Relaxed structures: Sc2InGaN4

The Sc and Ga atoms of Sc2InGaN4 were arranged in different patterns on the sites that they share. All patterns used one cell of 16 atoms with 6 of these sites, and the atoms and the lattice relaxed.

Sc2InGaN4 (Pmmm), relaxed in PBE (VASP):
{"group": "Pmmm", "cell": {"a": 3.169, "b": 4.575, "c": 6.373}, "sites": [["Ga", "1a", 0, 0, 0], ["In", "1c", 0, 0, 0.5], ["N", "1e", 0, 0.5, 0], ["N", "1g", 0, 0.5, 0.5], ["N", "2s", 0.5, 0, 0.2293], ["Sc", "2t", 0.5, 0.5, 0.2429]]}

Sc2InGaN4 (Fmmm), relaxed in PBE (VASP):
{"group": "Fmmm", "cell": {"a": 6.415, "b": 9.042, "c": 12.765}, "sites": [["Ga", "8i", 0, 0, 0.1227], ["In", "8e", 0.25, 0.25, 0], ["N", "8d", 0.25, 0, 0.25], ["N", "8g", 0.2344, 0, 0], ["N", "16m", 0, 0.2492, 0.3699], ["Sc", "8f", 0.25, 0.25, 0.25], ["Sc", "8i", 0, 0, 0.3703]]}

Sc2InGaN4 (C2), relaxed in PBE (VASP):
{"group": "C2", "cell": {"a": 6.391, "b": 12.816, "c": 5.511, "beta": 125.14}, "sites": [["Ga", "2a", 0, 0.2408, 0], ["Ga", "2b", 0, 0.8603, 0.5], ["In", "2a", 0, 0.4885, 0], ["In", "2a", 0, 0.9928, 0], ["N", "4c", 0.2465, 0.1238, 0.0006], ["N", "4c", 0.2486, 0.9888, 0.4991], ["N", "4c", 0.2487, 0.8594, 0.9847], ["N", "4c", 0.2494, 0.2408, 0.4999], ["Sc", "2a", 0, 0.7415, 0], ["Sc", "2b", 0, 0.1158, 0.5], ["Sc", "2b", 0, 0.3645, 0.5], ["Sc", "2b", 0, 0.6192, 0.5]]}
